Relaxed structures from a DFT study of interstitial Au in ZrO2 (Pca21)

They can include metastable forms and reference structures, such as a clean host or a free molecule. Learned potentials proposed many of the starting structures, and made any amorphous part.

A periodic cell (AuO128Zr64, atomic moments summing to 0.8 μB), relaxed in r2SCAN:
193
Lattice="0 10.1442 10.1948 0 10.1442 -10.1948 -10.5722 10.1442 0" pbc="T T T"
O -1.224 10.346 -8.907
O -3.865 15.026 -8.93
O -6.495 15.402 -8.943
O -9.162 20.044 -8.815
O -1.954 13.053 -8.353
O -7.218 18.057 -8.347
Zr -5.442 14.035 -7.673
Zr -8.092 16.382 -7.663
Zr -0.173 8.947 -7.639
Zr -2.808 11.33 -7.649
O -4.063 15.038 -6.386
O -6.701 15.409 -6.397
O -1.469 10.324 -6.34
O -9.469 20.112 -6.233
O -3.361 17.425 -5.852
O -0.73 7.933 -5.824
O -3.348 12.339 -5.828
O -5.98 13.037 -5.841
O -0.698 13.044 -5.821
O -8.639 17.409 -5.808
O -6.009 18.109 -5.792
O -8.709 22.392 -5.373
Zr -2.505 8.93 -5.104
Zr -5.124 11.329 -5.125
Zr -7.763 14.033 -5.137
Zr -2.481 14.04 -5.121
Zr -10.423 16.381 -5.125
Zr -5.12 16.402 -5.117
Zr -7.782 19.103 -5.072
Zr -10.549 21.501 -4.947
O -6.513 10.34 -3.86
O -9.145 15.02 -3.853
O -6.514 15.422 -3.869
O -1.202 5.235 -3.827
O -3.878 9.95 -3.838
O -1.275 10.279 -3.776
O -3.855 15.04 -3.846
O -1.23 15.405 -3.829
O -9.174 20.073 -3.761
O -3.843 20.094 -3.815
O -6.502 20.486 -3.825
O -9.149 25.146 -3.844
O -1.926 7.927 -3.274
O -4.552 12.332 -3.293
O -7.197 13.035 -3.331
O -1.911 12.995 -3.324
O -9.868 17.414 -3.302
O -4.571 17.413 -3.281
O -7.214 18.14 -3.269
O -1.915 18.112 -3.261
O -7.253 23.208 -3.188
O -9.969 22.396 -3.068
Zr -8.113 16.455 -2.652
Zr -0.156 3.849 -2.562
Zr -2.798 6.241 -2.552
Zr -5.472 8.954 -2.576
Zr -8.084 11.33 -2.627
Zr -2.799 11.312 -2.58
Zr -5.424 14.038 -2.609
Zr -2.797 16.408 -2.57
Zr -0.15 8.957 -2.537
Zr -0.155 14.053 -2.54
Zr -5.427 19.12 -2.544
Zr -8.097 21.481 -2.55
O -9.39 15.143 -1.358
O -6.656 15.535 -1.376
O -1.425 5.248 -1.274
O -4.026 9.918 -1.295
O -6.698 10.335 -1.333
O -1.408 10.347 -1.264
O -4.037 15.039 -1.299
O -1.402 15.426 -1.286
O -4.039 20.088 -1.27
O -6.698 20.482 -1.282
O -9.333 25.177 -1.285
O -9.339 20.078 -1.241
O -8.768 12.572 -0.99
O -6.007 7.916 -0.785
O -3.292 12.34 -0.751
O -5.938 13.099 -0.821
O -0.715 2.877 -0.705
O -3.329 7.243 -0.715
O -0.69 7.969 -0.727
O -0.688 13.073 -0.68
O -8.612 17.395 -0.73
O -3.332 17.4 -0.722
O -5.955 18.125 -0.704
O -0.686 18.114 -0.715
O -8.603 22.451 -0.674
O -3.321 22.451 -0.692
O -5.962 23.18 -0.707
O -8.628 27.554 -0.727
Zr -7.826 14.331 -0.219
Zr -2.493 3.884 -0.012
Zr -5.122 6.245 -0.043
Zr -7.747 8.943 0.036
Zr -2.454 8.954 -0.003
Zr -10.413 11.325 0.034
Zr -4.962 11.316 -0.044
Zr -2.466 14.072 -0.011
Zr -10.439 16.433 -0.011
Zr -5.09 16.403 -0.01
Zr -7.75 19.101 -0.009
Zr -2.47 19.107 -0.001
Zr -10.397 21.481 -0.014
Zr -5.113 21.47 -0.011
Zr -7.744 24.171 -0.022
Zr -10.388 26.551 -0.008
Au -7.398 11.956 0.691
O -6.245 10.053 1.133
O -9.164 15.022 1.212
O -6.534 15.29 1.228
O -1.233 5.28 1.265
O -3.733 10.016 1.27
O -1.157 10.325 1.286
O -3.858 15.041 1.26
O -1.216 15.411 1.263
O -9.118 20.09 1.285
O -3.852 20.092 1.277
O -6.491 20.466 1.267
O -9.143 25.16 1.255
O -4.557 7.268 1.789
O -1.911 7.947 1.816
O -1.952 13.041 1.818
O -9.852 17.392 1.812
O -4.579 17.39 1.818
O -7.204 18.062 1.824
O -1.936 18.104 1.819
O -9.866 22.47 1.834
O -4.582 22.467 1.826
O -7.215 23.179 1.822
O -9.881 27.521 1.844
O -9.925 12.334 1.896
O -4.629 12.336 1.863
Zr -0.19 3.931 2.535
Zr -2.805 6.256 2.522
Zr -0.134 8.952 2.538
Zr -0.156 14.028 2.523
Zr -8.085 16.371 2.539
Zr -2.799 16.387 2.525
Zr -5.44 19.104 2.535
Zr -8.08 21.474 2.525
Zr -5.396 8.914 2.587
Zr -2.757 11.342 2.571
Zr -5.467 14.024 2.647
O -7.423 13.304 2.925
Zr -8.313 11.415 2.979
O -1.427 5.27 3.815
O -4.049 9.96 3.829
O -1.408 10.314 3.824
O -6.73 10.357 3.811
O -9.36 15.049 3.804
O -4.037 15.018 3.81
O -1.42 15.398 3.815
O -6.622 15.564 3.834
O -9.342 20.094 3.82
O -4.076 20.107 3.814
O -6.708 20.485 3.799
O -9.356 25.166 3.804
O -0.707 13.018 4.343
O -3.354 17.395 4.346
O -0.702 7.947 4.375
O -3.301 12.306 4.405
O -8.637 17.407 4.353
O -5.958 18.155 4.401
O -8.627 22.468 4.355
O -5.783 13.164 4.711
Zr -7.695 14.043 5.039
Zr -2.46 8.954 5.094
Zr -5.082 11.326 5.144
Zr -2.471 14.033 5.089
Zr -10.4 16.395 5.098
Zr -5.11 16.417 5.094
Zr -7.756 19.099 5.064
Zr -10.407 21.466 5.062
O -1.201 10.329 6.378
O -3.854 15.025 6.363
O -6.521 15.42 6.362
O -9.145 20.082 6.372
O -9.868 22.479 6.834
O -1.927 13.024 6.933
O -9.859 17.397 6.928
O -4.565 17.401 6.927
O -7.221 18.094 6.889
O -4.558 12.274 7.018
Zr -5.457 14.013 7.604
Zr -8.079 16.384 7.621
Zr -0.134 8.968 7.655
Zr -2.776 11.318 7.66
O -1.391 10.336 8.944
O -4.068 15.01 8.905
O -6.697 15.395 8.9
O -9.323 20.169 8.96

A periodic cell (AuO128Zr64, charge +2, atomic moments summing to 0.9 μB), relaxed in r2SCAN:
193
Lattice="0 10.1442 10.1948 0 10.1442 -10.1948 -10.5722 10.1442 0" pbc="T T T"
O -1.234 10.329 -8.895
O -3.857 15.042 -8.916
O -6.496 15.411 -8.92
O -9.166 20.022 -8.801
O -1.937 13.03 -8.376
O -7.199 18.063 -8.358
Zr -5.443 14.038 -7.65
Zr -0.182 8.929 -7.626
Zr -2.813 11.336 -7.631
Zr -8.095 16.365 -7.638
O -4.061 15.038 -6.368
O -6.705 15.406 -6.363
O -1.458 10.323 -6.342
O -9.437 20.123 -6.264
O -0.725 7.934 -5.816
O -3.357 12.336 -5.808
O -5.988 13.032 -5.822
O -0.726 13.031 -5.838
O -8.642 17.414 -5.823
O -3.358 17.426 -5.833
O -5.995 18.098 -5.805
O -8.709 22.505 -5.698
Zr -2.497 8.94 -5.096
Zr -5.125 11.334 -5.102
Zr -7.755 14.031 -5.097
Zr -2.483 14.042 -5.105
Zr -10.414 16.389 -5.106
Zr -5.119 16.391 -5.092
Zr -7.78 19.087 -5.053
Zr -10.498 21.504 -5.008
O -1.204 5.26 -3.812
O -3.873 9.949 -3.825
O -6.518 10.329 -3.83
O -1.24 10.306 -3.796
O -9.145 15.028 -3.816
O -3.86 15.028 -3.821
O -6.507 15.41 -3.822
O -1.226 15.406 -3.815
O -9.149 20.114 -3.78
O -3.854 20.11 -3.813
O -6.496 20.487 -3.819
O -9.149 25.172 -3.819
O -1.925 7.953 -3.259
O -7.19 13.019 -3.279
O -1.903 13.005 -3.309
O -9.849 17.429 -3.296
O -4.567 17.414 -3.27
O -7.205 18.124 -3.262
O -1.921 18.114 -3.257
O -7.216 23.186 -3.277
O -4.56 12.324 -3.249
O -9.888 22.466 -3.201
Zr -8.126 11.318 -2.685
Zr -0.158 3.894 -2.551
Zr -5.444 8.936 -2.566
Zr -2.768 11.308 -2.595
Zr -5.419 14.036 -2.559
Zr -8.103 16.441 -2.593
Zr -2.8 16.405 -2.565
Zr -2.79 6.257 -2.549
Zr -0.139 8.971 -2.536
Zr -0.152 14.047 -2.534
Zr -5.426 19.126 -2.543
Zr -8.079 21.485 -2.538
O -1.413 5.262 -1.265
O -4.014 9.934 -1.282
O -6.741 10.326 -1.317
O -1.398 10.352 -1.263
O -4.027 15.05 -1.278
O -9.351 15.113 -1.284
O -1.402 15.438 -1.27
O -6.668 15.512 -1.303
O -9.337 20.106 -1.251
O -4.057 20.116 -1.266
O -6.696 20.494 -1.272
O -9.339 25.183 -1.271
O -8.745 12.605 -0.887
O -3.245 12.361 -0.767
O -0.723 2.876 -0.73
O -3.339 7.263 -0.721
O -6.006 7.943 -0.744
O -0.684 7.973 -0.727
O -5.891 13.143 -0.69
O -0.675 13.074 -0.696
O -8.616 17.418 -0.716
O -3.325 17.419 -0.73
O -5.96 18.142 -0.698
O -0.682 18.127 -0.696
O -8.615 22.481 -0.707
O -3.351 22.492 -0.731
O -5.984 23.184 -0.726
O -8.653 27.541 -0.748
Zr -2.489 3.896 -0.001
Zr -5.109 6.246 -0.012
Zr -2.436 8.95 0.001
Zr -10.504 11.324 0.034
Zr -4.835 11.365 -0.014
Zr -2.442 14.092 0.003
Zr -7.759 14.328 -0.048
Zr -10.424 16.438 0.01
Zr -5.073 16.449 -0.013
Zr -7.754 19.124 -0.001
Zr -2.487 19.114 0.008
Zr -10.393 21.488 0.003
Zr -5.118 21.485 0
Zr -7.756 24.184 -0.005
Zr -10.417 26.539 0.001
Zr -7.778 8.817 0.057
Au -7.47 11.61 0.3
O -6.307 10.224 1.222
O -1.213 5.266 1.281
O -3.741 10.006 1.286
O -1.165 10.338 1.296
O -3.851 15.048 1.28
O -9.143 15.076 1.274
O -6.496 15.439 1.27
O -1.216 15.415 1.281
O -9.122 20.114 1.285
O -3.856 20.111 1.284
O -6.492 20.493 1.28
O -9.148 25.167 1.274
O -4.552 7.282 1.805
O -1.904 7.946 1.815
O -9.906 12.326 1.845
O -4.537 12.363 1.81
O -1.922 13.04 1.813
O -9.852 17.421 1.832
O -4.558 17.42 1.822
O -7.217 18.12 1.842
O -1.928 18.096 1.828
O -9.851 22.481 1.845
O -4.573 22.488 1.828
O -7.215 23.186 1.83
O -9.855 27.533 1.829
O -7.304 13.069 1.928
Zr -2.793 6.262 2.545
Zr -0.152 14.029 2.544
Zr -5.42 14.052 2.546
Zr -5.44 19.122 2.538
Zr -8.075 21.481 2.549
Zr -0.177 3.909 2.552
Zr -5.399 8.918 2.604
Zr -0.14 8.971 2.552
Zr -2.741 11.353 2.587
Zr -8.088 16.447 2.576
Zr -2.797 16.404 2.556
Zr -8.257 11.327 2.824
O -1.421 5.267 3.829
O -4.07 9.978 3.834
O -6.752 10.305 3.826
O -1.418 10.321 3.847
O -9.347 15.03 3.828
O -4.07 15.021 3.825
O -6.689 15.416 3.817
O -1.421 15.399 3.832
O -9.342 20.099 3.828
O -4.079 20.104 3.832
O -6.7 20.48 3.826
O -9.347 25.165 3.831
O -6.022 13.011 4.345
O -0.721 13.011 4.35
O -0.705 7.954 4.383
O -3.354 12.345 4.387
O -8.636 17.396 4.39
O -3.356 17.396 4.371
O -5.993 18.097 4.367
O -8.626 22.464 4.401
Zr -2.471 8.956 5.116
Zr -5.122 11.339 5.107
Zr -2.474 14.04 5.103
Zr -7.744 14.083 5.108
Zr -10.42 16.405 5.104
Zr -5.115 16.406 5.088
Zr -7.75 19.099 5.073
Zr -10.422 21.467 5.073
O -1.208 10.342 6.396
O -3.857 15.04 6.374
O -6.505 15.408 6.364
O -9.161 20.074 6.36
O -4.569 12.346 6.914
O -1.919 13.04 6.925
O -9.865 17.406 6.938
O -4.57 17.412 6.917
O -7.212 18.095 6.91
O -9.863 22.487 6.88
Zr -2.8 11.341 7.643
Zr -5.44 14.035 7.649
Zr -8.088 16.39 7.623
Zr -0.156 8.964 7.666
O -1.438 10.341 8.946
O -4.059 15.033 8.923
O -6.703 15.415 8.915
O -9.366 20.201 8.952

A periodic cell (AuO128Zr64, charge +4, atomic moments summing to 0.9 μB), relaxed in r2SCAN:
193
Lattice="0 10.1442 10.1948 0 10.1442 -10.1948 -10.5722 10.1442 0" pbc="T T T"
O -1.154 10.28 -8.864
O -3.852 15.034 -8.915
O -6.487 15.411 -8.909
O -1.921 12.991 -8.411
O -7.137 18.051 -8.341
Zr -0.185 8.903 -7.573
Zr -2.809 11.335 -7.612
Zr -5.439 14.023 -7.642
Zr -8.075 16.353 -7.628
O -4.062 15.034 -6.364
O -6.71 15.401 -6.356
O -1.474 10.305 -6.319
O -9.434 20.159 -6.318
O -0.758 13.011 -5.851
O -8.68 17.434 -5.874
O -3.38 17.434 -5.857
O -0.74 7.914 -5.84
O -3.378 12.328 -5.807
O -5.993 13.029 -5.798
O -6 18.079 -5.809
O -8.758 22.528 -5.625
Zr -2.523 8.93 -5.08
Zr -5.135 11.321 -5.086
Zr -7.761 14.017 -5.092
Zr -2.489 14.032 -5.104
Zr -10.414 16.373 -5.09
Zr -5.119 16.383 -5.094
Zr -7.792 19.075 -5.068
Zr -10.533 21.492 -5.003
O -1.214 5.259 -3.812
O -3.887 9.936 -3.807
O -6.529 10.322 -3.775
O -1.255 10.285 -3.788
O -9.151 15.027 -3.817
O -3.877 15.012 -3.814
O -6.511 15.398 -3.826
O -1.243 15.39 -3.811
O -9.165 20.097 -3.808
O -3.873 20.101 -3.812
O -6.514 20.476 -3.84
O -9.166 25.155 -3.812
O -1.921 7.935 -3.268
O -1.9 12.98 -3.326
O -9.842 17.419 -3.301
O -4.57 17.4 -3.274
O -7.209 18.106 -3.284
O -1.938 18.096 -3.263
O -7.205 23.17 -3.297
O -4.566 12.318 -3.238
O -7.199 13.019 -3.245
O -9.905 22.436 -3.179
Zr -8.174 11.307 -2.711
Zr -0.178 3.901 -2.558
Zr -2.768 11.296 -2.598
Zr -5.417 14.042 -2.603
Zr -8.097 16.435 -2.586
Zr -2.809 16.401 -2.561
Zr -5.432 19.122 -2.55
Zr -2.79 6.251 -2.541
Zr -5.444 8.903 -2.543
Zr -0.139 8.962 -2.538
Zr -0.159 14.024 -2.529
Zr -8.084 21.472 -2.548
O -1.414 5.257 -1.264
O -4.026 9.931 -1.259
O -6.921 10.299 -1.26
O -1.401 10.34 -1.254
O -4.061 15.001 -1.258
O -9.352 15.07 -1.279
O -1.408 15.432 -1.271
O -6.651 15.464 -1.307
O -9.331 20.086 -1.26
O -4.068 20.101 -1.259
O -6.697 20.48 -1.279
O -9.34 25.165 -1.27
O -1.474 20.487 -1.219
O -3.207 12.394 -0.795
O -8.654 12.543 -0.797
O -8.676 27.522 -0.816
O -0.68 2.884 -0.735
O -3.349 7.268 -0.736
O -6.027 7.94 -0.738
O -0.675 7.953 -0.735
O -0.662 13.074 -0.683
O -8.605 17.382 -0.713
O -3.331 17.394 -0.725
O -5.97 18.116 -0.718
O -0.708 18.106 -0.719
O -8.603 22.471 -0.714
O -3.356 22.498 -0.746
O -5.985 23.179 -0.716
O -5.912 13.053 -0.616
Zr -2.487 3.888 -0.001
Zr -5.104 6.234 -0.007
Zr -2.409 8.921 0.012
Zr -2.417 14.109 0.015
Zr -7.787 14.357 -0.039
Zr -10.424 16.427 0.018
Zr -5.075 16.446 -0.005
Zr -7.75 19.114 -0.003
Zr -2.483 19.097 0.016
Zr -10.379 21.479 0.004
Zr -5.113 21.476 0.005
Zr -7.759 24.172 0.004
Zr -10.417 26.532 -0.027
Zr -7.811 8.701 0.115
Zr -10.517 11.339 0.057
Zr -4.672 11.363 0.067
Au -7.345 11.525 0.249
O -6.171 10.229 1.165
O -1.21 5.25 1.283
O -3.641 10.029 1.325
O -8.918 10.099 1.317
O -1.118 10.332 1.316
O -9.134 15.077 1.295
O -3.832 15.051 1.293
O -6.493 15.392 1.284
O -1.187 15.435 1.297
O -9.097 20.112 1.287
O -3.824 20.114 1.297
O -6.478 20.479 1.286
O -9.147 25.212 1.284
O -7.315 12.948 1.683
O -9.725 27.708 1.673
O -4.521 7.294 1.781
O -1.877 7.921 1.801
O -4.478 12.387 1.845
O -1.898 13.045 1.804
O -9.837 17.417 1.826
O -4.55 17.417 1.822
O -7.2 18.1 1.833
O -1.905 18.075 1.839
O -9.826 22.491 1.838
O -4.568 22.48 1.835
O -7.213 23.188 1.846
O -9.88 12.35 1.887
Zr -2.786 6.251 2.544
Zr -0.142 14.021 2.545
Zr -5.433 19.116 2.546
Zr -0.184 3.903 2.562
Zr -5.365 8.895 2.636
Zr -0.125 8.958 2.559
Zr -2.683 11.378 2.646
Zr -5.39 14.07 2.552
Zr -2.788 16.404 2.567
Zr -8.087 16.455 2.593
Zr -8.067 21.474 2.554
Zr -8.197 11.442 2.928
O -1.429 5.258 3.835
O -6.756 10.255 3.794
O -9.345 15.017 3.838
O -4.079 14.999 3.835
O -6.679 15.389 3.821
O -1.419 15.385 3.843
O -9.339 20.097 3.829
O -4.085 20.09 3.849
O -9.346 25.169 3.833
O -4.067 9.989 3.85
O -1.411 10.3 3.874
O -6.701 20.475 3.85
O -6.168 12.895 4.173
O -0.749 12.976 4.328
O -0.715 7.937 4.382
O -3.39 12.362 4.405
O -8.642 17.39 4.394
O -3.362 17.378 4.378
O -6.003 18.082 4.361
O -8.636 22.455 4.422
Zr -2.478 8.937 5.13
Zr -5.135 11.33 5.103
Zr -2.477 14.037 5.124
Zr -7.75 14.104 5.135
Zr -10.436 16.397 5.113
Zr -5.121 16.404 5.093
Zr -7.752 19.087 5.084
Zr -10.43 21.451 5.08
O -1.221 10.338 6.414
O -3.863 15.043 6.381
O -6.504 15.394 6.366
O -9.179 20.057 6.352
O -4.582 12.346 6.888
O -1.927 13.033 6.93
O -9.872 17.399 6.928
O -4.572 17.418 6.912
O -7.204 18.08 6.907
O -9.872 22.491 6.896
Zr -2.811 11.324 7.648
Zr -8.094 16.373 7.609
Zr -0.168 8.958 7.677
Zr -5.439 14.024 7.67
O -4.059 15.033 8.929
O -6.709 15.407 8.921
O -9.448 20.229 8.943

A periodic cell (AuO64Zr32, charge +1), relaxed in r2SCAN:
97
Lattice="10.5722 0 0 5.2861 -10.1442 0 5.2861 0 -10.1948" pbc="T T T"
Zr 15.956 -3.838 -10.179
Zr 8.118 -1.056 -10.173
Zr 18.803 -6.325 -10
O 12.009 -5.214 -8.968
O 17.308 -5.231 -8.987
O 14.646 -9.916 -8.933
O 19.923 -9.929 -8.946
O 9.404 -4.895 -8.855
O 14.633 -4.862 -8.943
O 6.708 -0.153 -8.919
O 11.968 -0.202 -8.921
O 11.294 -7.918 -8.418
O 16.561 -7.928 -8.373
O 13.919 -7.222 -8.383
O 11.273 -2.832 -8.414
O 8.657 -2.162 -8.406
O 13.938 -2.149 -8.408
O 8.69 -7.265 -8.26
O 5.969 -2.874 -8.336
Zr 18.301 -8.976 -7.672
Zr 15.704 -6.228 -7.694
Zr 7.769 -3.851 -7.67
Zr 13.046 -3.831 -7.71
Zr 13.043 -8.91 -7.649
Zr 10.47 -6.242 -7.6
Zr 10.406 -1.154 -7.647
Zr 5.129 -1.144 -7.649
O 11.839 -5.167 -6.471
O 9.136 -9.914 -6.403
O 14.42 -9.909 -6.384
O 6.5 -5.23 -6.418
O 9.158 -4.848 -6.377
O 14.447 -4.81 -6.416
O 6.501 -0.138 -6.376
O 11.767 -0.135 -6.383
O 12.456 -7.869 -5.879
O 15.125 -7.215 -5.891
O 12.476 -2.824 -5.889
O 7.183 -7.927 -5.846
O 9.853 -7.208 -5.783
O 7.203 -2.872 -5.841
O 9.848 -2.151 -5.835
O 4.565 -2.142 -5.839
Zr 8.038 -6.202 -5.176
Zr 13.371 -6.165 -5.233
Zr 8.099 -1.183 -5.151
Zr 13.348 -1.132 -5.169
Zr 10.718 -8.906 -5.096
Zr 15.984 -8.908 -5.112
Zr 5.414 -3.86 -5.133
Zr 10.751 -3.872 -5.104
O 11.659 -5.472 -4.091
O 9.309 -9.906 -3.865
O 6.645 -5.253 -3.856
O 9.198 -4.771 -3.852
O 6.692 -0.228 -3.858
O 11.967 -0.17 -3.853
O 14.628 -9.99 -3.848
O 14.594 -4.894 -3.829
O 14.035 -7.472 -3.477
O 3.355 -2.095 -3.375
O 5.993 -7.941 -3.278
O 8.552 -7.231 -3.329
O 5.948 -2.866 -3.306
O 11.375 -2.891 -3.276
O 8.629 -2.157 -3.279
O 11.196 -8.076 -3.187
Zr 13.047 -9.141 -2.564
Zr 7.746 -8.973 -2.591
Zr 5.178 -6.228 -2.569
Zr 10.17 -6.199 -2.643
Zr 7.706 -3.842 -2.59
Zr 10.417 -1.212 -2.6
Zr 5.108 -1.123 -2.621
Au 12.843 -6.344 -2.321
Zr 13.229 -3.559 -2.261
O 11.645 -5.003 -1.425
O 14.461 -9.972 -1.301
O 9.184 -9.921 -1.302
O 6.49 -5.241 -1.302
O 9.055 -4.874 -1.296
O 1.242 -0.191 -1.3
O 6.504 -0.23 -1.293
O 3.926 -4.814 -1.134
O 4.397 -2.28 -0.941
O 9.834 -2.186 -0.764
O 7.254 -7.968 -0.75
O 4.648 -7.248 -0.722
O 9.894 -7.196 -0.741
O 7.169 -2.841 -0.737
O 1.877 -2.766 -0.586
O 12.609 -8.116 -0.491
Zr 5.465 -8.965 -0.027
Zr 10.753 -8.906 -0.03
Zr 8.068 -6.254 -0.014
Zr 5.463 -3.86 -0.004
Zr 8.088 -1.16 -0.007

A periodic cell (AuO64Zr32, charge -1), relaxed in r2SCAN:
97
Lattice="10.5722 0 0 5.2861 -10.1442 0 5.2861 0 -10.1948" pbc="T T T"
Zr 8.094 -1.173 -10.163
Zr 10.765 -8.941 -10.141
Au 13.641 -8.341 -9.571
O 9.679 -0.203 -9.145
O 11.946 -5.288 -9.018
O 17.24 -5.263 -8.967
O 14.573 -4.989 -8.99
O 9.313 -4.848 -8.965
O 19.97 -9.945 -8.945
O 12.135 -0.13 -8.946
O 6.682 -0.297 -8.82
O 8.564 -7.195 -8.358
O 5.942 -2.934 -8.37
O 11.296 -2.909 -8.436
O 8.621 -2.247 -8.365
O 13.931 -2.221 -8.393
O 11.144 -7.977 -8.251
O 16.449 -7.969 -8.349
Zr 18.366 -8.935 -7.67
Zr 10.367 -6.185 -7.693
Zr 7.725 -3.905 -7.693
Zr 13.051 -3.948 -7.701
Zr 5.116 -1.192 -7.653
Zr 15.626 -6.269 -7.585
Zr 10.468 -1.26 -7.647
Zr 12.83 -8.807 -7.257
O 13.637 -6.88 -7.253
O 14.396 -9.935 -6.461
O 9.111 -9.954 -6.399
O 6.488 -5.263 -6.413
O 11.754 -5.207 -6.419
O 9.13 -4.861 -6.419
O 14.496 -4.694 -6.362
O 11.794 -0.199 -6.415
O 6.396 -0.138 -6.269
O 7.257 -7.982 -5.857
O 9.891 -7.222 -5.87
O 12.464 -2.856 -5.913
O 7.213 -2.871 -5.836
O 9.837 -2.172 -5.806
O 4.59 -2.147 -5.803
O 15.339 -7.148 -5.596
O 12.462 -8.038 -5.36
Zr 16.022 -8.984 -5.171
Zr 8.08 -6.246 -5.169
Zr 13.467 -6.242 -5.163
Zr 13.368 -1.215 -5.159
Zr 5.435 -3.886 -5.107
Zr 10.731 -3.875 -5.12
Zr 8.061 -1.168 -5.119
Zr 10.598 -8.903 -4.977
O 14.624 -9.948 -3.879
O 6.742 -5.275 -3.857
O 12.014 -5.262 -3.879
O 9.334 -4.867 -3.889
O 11.974 -0.229 -3.854
O 9.29 -10.003 -3.849
O 14.678 -4.916 -3.823
O 6.675 -0.214 -3.802
O 8.713 -7.324 -3.458
O 5.966 -8.04 -3.413
O 6.002 -2.854 -3.316
O 11.275 -2.883 -3.285
O 3.347 -2.231 -3.348
O 8.652 -2.124 -3.287
O 13.94 -7.238 -3.174
O 11.206 -8.03 -3.103
Zr 7.735 -8.942 -2.657
Zr 7.743 -3.806 -2.661
Zr 13.061 -8.961 -2.605
Zr 10.424 -6.229 -2.612
Zr 13.084 -3.913 -2.584
Zr 5.099 -1.169 -2.585
Zr 10.434 -1.152 -2.567
Zr 5.199 -6.384 -2.521
O 9.149 -9.938 -1.365
O 6.438 -5.055 -1.385
O 9.187 -4.741 -1.396
O 14.468 -9.919 -1.308
O 6.979 -7.52 -1.288
O 11.797 -5.242 -1.32
O 3.848 -4.908 -1.295
O 6.538 -0.234 -1.291
O 1.257 -0.083 -1.253
O 9.883 -7.148 -0.835
O 4.526 -2.223 -0.848
O 12.556 -7.971 -0.711
O 1.941 -2.88 -0.731
O 7.25 -2.862 -0.736
O 9.922 -2.138 -0.73
O 4.58 -7.24 -0.619
Zr 7.992 -5.978 -0.268
Zr 10.845 -8.967 -0.068
Zr 5.384 -3.832 -0.061
Zr 13.353 -6.23 -0.036
Zr 10.75 -3.879 -0.028
Zr 8.127 -1.171 -0.035

A periodic cell (AuO64Zr32, atomic moments summing to 0.8 μB), relaxed in r2SCAN:
97
Lattice="10.5722 0 0 5.2861 -10.1442 0 5.2861 0 -10.1948" pbc="T T T"
Zr 16.009 -3.876 -10.189
Zr 13.242 -6.279 -10.069
O 14.638 -9.929 -8.985
O 19.922 -9.939 -8.977
O 6.682 -0.192 -8.987
O 11.984 -0.183 -8.953
O 17.281 -5.26 -8.941
O 11.932 -5.206 -8.917
O 9.339 -4.85 -8.929
O 14.611 -4.843 -8.891
O 11.319 -7.917 -8.477
O 8.634 -7.197 -8.378
O 6.013 -2.927 -8.369
O 11.276 -2.848 -8.413
O 8.635 -2.174 -8.388
O 13.925 -2.189 -8.399
O 16.541 -7.979 -8.317
O 13.848 -7.162 -8.195
Zr 5.105 -1.233 -7.767
Zr 13.075 -8.969 -7.705
Zr 18.326 -8.91 -7.718
Zr 10.407 -6.244 -7.707
Zr 15.719 -6.235 -7.701
Zr 13.035 -3.877 -7.666
Zr 10.42 -1.152 -7.695
Zr 7.802 -3.897 -7.647
O 9.117 -10.05 -6.496
O 6.572 -0.319 -6.496
O 14.466 -9.95 -6.418
O 6.545 -5.276 -6.386
O 11.819 -5.263 -6.423
O 14.498 -4.804 -6.384
O 11.803 -0.178 -6.415
O 9.189 -4.937 -6.337
O 9.764 -7.48 -6.074
O 12.559 -8.055 -5.893
O 12.492 -2.858 -5.891
O 7.248 -7.971 -5.801
O 15.235 -7.228 -5.814
O 7.285 -2.914 -5.811
O 9.885 -2.178 -5.831
O 4.625 -2.149 -5.83
Zr 10.678 -9.255 -5.34
Zr 13.554 -6.224 -5.171
Zr 13.348 -1.207 -5.164
Zr 16.033 -8.978 -5.142
Zr 8.09 -6.261 -5.084
Zr 5.495 -3.862 -5.122
Zr 10.746 -3.879 -5.061
Zr 8.137 -1.174 -5.124
Au 11.133 -6.89 -4.402
O 12.263 -4.968 -3.976
O 9.333 -9.937 -3.915
O 14.632 -9.946 -3.871
O 11.985 -0.2 -3.874
O 6.672 -0.077 -3.892
O 6.756 -5.252 -3.83
O 14.77 -4.914 -3.839
O 9.359 -4.815 -3.721
O 5.967 -7.982 -3.285
O 6.017 -2.841 -3.29
O 11.283 -2.83 -3.266
O 3.372 -2.167 -3.334
O 8.614 -2.142 -3.274
O 8.576 -7.251 -3.219
O 13.863 -7.244 -3.246
Zr 7.746 -8.999 -2.599
Zr 5.159 -6.264 -2.556
Zr 7.768 -3.869 -2.558
Zr 10.397 -1.157 -2.595
Zr 5.132 -1.133 -2.6
Zr 13.024 -8.937 -2.489
Zr 13.111 -3.817 -2.534
O 11.059 -8.236 -2.203
Zr 10.187 -6.329 -2.146
O 9.142 -9.973 -1.328
O 14.446 -9.943 -1.323
O 11.767 -5.271 -1.306
O 6.473 -5.248 -1.28
O 3.862 -4.874 -1.29
O 6.58 -0.339 -1.29
O 1.224 -0.191 -1.323
O 9.038 -4.891 -1.158
O 7.245 -7.969 -0.761
O 4.548 -2.191 -0.802
O 4.618 -7.226 -0.728
O 1.919 -2.882 -0.706
O 7.225 -2.911 -0.704
O 9.866 -2.186 -0.735
O 12.705 -8.083 -0.44
O 9.803 -7.165 -0.299
Zr 5.446 -8.963 -0.058
Zr 10.805 -8.964 -0.095
Zr 13.4 -6.242 -0.009
Zr 5.435 -3.847 -0.043
Zr 2.809 -1.168 -0.032
Zr 8.088 -1.185 -0.039
